Relaxed structures: SnSi9

In SnSi9, every Sn atom was replaced by C, Ge or Pb. Each began in the structure of SnSi9, and the atoms and the lattice relaxed within its symmetry.

GeSi9 (I-4), relaxed in PBE (VASP):
{"group": "I-4", "cell": {"a": 8.685, "c": 5.493}, "sites": [["Ge", "2b", 0, 0, 0.5], ["Si", "2d", 0, 0.5, 0.75], ["Si", "8g", 0.0999, 0.6989, 0.0002], ["Si", "8g", 0.1017, 0.2029, 0.2449]]}

GeSi9 (I-4), held on the lattice of SnSi9, relaxed in PBE (VASP):
{"group": "I-4", "cell": {"a": 8.812, "c": 5.582}, "sites": [["Ge", "2b", 0, 0, 0.5], ["Si", "2d", 0, 0.5, 0.75], ["Si", "8g", 0.0999, 0.6989, 0.0003], ["Si", "8g", 0.1018, 0.203, 0.2448]]}
